Relaxed structures: H2GaBr5

In H2GaBr5, every Ga atom was replaced by Al, Sc or In. Each began in the structure of H2GaBr5, and the atoms and the lattice relaxed within its symmetry.

H2GaBr5 (P1), relaxed in rVV10 (our DFT code):
8
Lattice="5.4074 0.0807 0.0579 2.7678 6.2527 -0.0976 2.5102 0.4081 6.3588" pbc="T T T"
Br 1.364 1.773 0.803
H 2.834 0.514 1.49
Br 6.689 5.799 1.906
Br 3.861 3.439 3.136
H 2.808 2.661 3.785
Br 6.579 1.149 4.607
Br 6.563 4.702 5.802
Ga 5.347 6.629 6.187

H2GaBr5 (P1), relaxed in HSE06+D3(BJ) (our DFT code):
8
Lattice="5.4046 0.0938 0.0569 2.7809 6.3194 -0.1311 2.5088 0.3847 6.3792" pbc="T T T"
Br 1.354 1.721 0.796
H 2.839 0.512 1.436
Br 6.708 5.902 1.804
Br 3.851 3.449 3.147
H 2.827 2.702 3.816
Br 6.616 1.137 4.658
Br 6.534 4.766 5.833
Ga 5.354 6.673 6.18

H2GaBr5 (P1), relaxed in optB88-vdW (CP2K):
8
Lattice="5.4077 0.0828 0.044 2.7696 6.3266 -0.1304 2.4942 0.3881 6.3897" pbc="T T T"
Br 1.364 1.745 0.786
H 2.81 0.545 1.448
Br 6.677 5.898 1.863
Br 3.866 3.469 3.104
H 2.837 2.739 3.831
Br 6.579 1.123 4.631
Br 6.541 4.722 5.819
Ga 5.31 6.634 6.203

H2AlBr5 (P1), relaxed in rVV10 (our DFT code):
8
Lattice="5.4235 0.0999 0.0628 2.7987 6.2725 -0.1213 2.5257 0.3908 6.3321" pbc="T T T"
Br 1.361 1.725 0.785
H 2.812 0.536 1.429
Br 6.741 5.848 1.829
Br 3.893 3.444 3.115
H 2.857 2.673 3.795
Br 6.655 1.141 4.616
Br 6.589 4.738 5.783
Al 5.368 6.615 6.166

H2AlBr5 (P1), relaxed in HSE06+D3(BJ) (our DFT code):
8
Lattice="5.4049 0.1132 0.0567 2.8036 6.3393 -0.1552 2.511 0.3699 6.3543" pbc="T T T"
Br 1.357 1.686 0.773
H 2.803 0.54 1.378
Br 6.733 5.954 1.738
Br 3.868 3.453 3.127
H 2.864 2.706 3.825
Br 6.658 1.131 4.652
Br 6.545 4.795 5.815
Al 5.355 6.662 6.158

H2ScBr5 (P1), relaxed in rVV10 (our DFT code):
8
Lattice="6.7017 -0.6443 -0.7853 2.6401 4.5348 0.6718 2.061 1.2319 6.4149" pbc="T T T"
Br 7.768 0.985 0.097
H 4.517 0.98 0.624
Sc 2.671 3.736 1.236
Br 7.209 4.171 2.001
H 8.631 1.44 3.388
Br 3.665 2.793 3.396
Br 7.331 0.914 4.029
Br 6.491 4.082 6.043

H2ScBr5 (P1), relaxed in HSE06+D3(BJ) (our DFT code):
8
Lattice="6.6604 -0.6374 -0.7776 2.6237 4.4744 0.6635 2.0504 1.2081 6.3791" pbc="T T T"
Br 7.725 0.966 0.104
H 4.493 0.98 0.608
Sc 2.637 3.692 1.231
Br 7.18 4.123 1.959
H 8.589 1.404 3.377
Br 3.616 2.751 3.36
Br 7.318 0.888 4.023
Br 6.433 4.011 6.033

H2InBr5 (P1), relaxed in HSE06+D3(BJ) (our DFT code):
8
Lattice="5.4154 0.0587 0.0887 2.743 6.3691 -0.0419 2.546 0.4486 6.5431" pbc="T T T"
In 2.663 6.103 -0.035
Br 1.449 1.78 0.845
H 2.532 0.827 1.412
Br 6.593 5.986 2.097
Br 3.987 3.512 3.342
H 2.931 2.692 3.864
Br 6.65 1.172 4.71
Br 6.774 4.726 6.048

H2InBr5 (P1), relaxed in optB88-vdW (CP2K):
8
Lattice="5.4241 0.0541 0.076 2.7416 6.3982 -0.0406 2.534 0.4566 6.5565" pbc="T T T"
In 2.659 6.117 -0.036
Br 1.457 1.822 0.852
H 2.554 0.831 1.447
Br 6.582 6.007 2.154
Br 3.989 3.536 3.321
H 2.916 2.706 3.855
Br 6.595 1.179 4.684
Br 6.803 4.731 6.023

H2InBr5 (P1), held on the lattice of H2GaBr5, relaxed in r2SCAN+D3(BJ) (our DFT code):
8
Lattice="5.4189 0.1139 0.0609 2.8106 6.3907 -0.1478 2.5214 0.379 6.4082" pbc="T T T"
Br 1.476 1.793 0.812
H 2.621 0.764 1.419
Br 6.637 6.045 1.948
Br 3.957 3.491 3.195
H 2.896 2.687 3.741
Br 6.612 1.155 4.538
Br 6.797 4.669 5.835
In 5.297 6.566 6.255

H2InBr5 (P1), held on the lattice of H2GaBr5, relaxed in rVV10 (our DFT code):
8
Lattice="5.4066 0.0806 0.0578 2.7674 6.2527 -0.098 2.5097 0.4077 6.3593" pbc="T T T"
In 2.679 5.969 -0.078
Br 1.455 1.849 0.798
H 2.532 0.864 1.403
Br 6.579 5.854 2.073
Br 3.986 3.436 3.206
H 2.906 2.589 3.71
Br 6.558 1.132 4.465
Br 6.834 4.564 5.78

H2InBr5 (P1), held on the lattice of H2GaBr5, relaxed in HSE06+D3(BJ) (our DFT code):
8
Lattice="5.4063 0.0964 0.0558 2.7848 6.3236 -0.1353 2.5087 0.3823 6.3784" pbc="T T T"
In 2.701 6.057 -0.122
Br 1.448 1.793 0.794
H 2.526 0.844 1.368
Br 6.622 5.955 1.969
Br 3.979 3.453 3.21
H 2.924 2.628 3.725
Br 6.602 1.134 4.518
Br 6.793 4.629 5.807
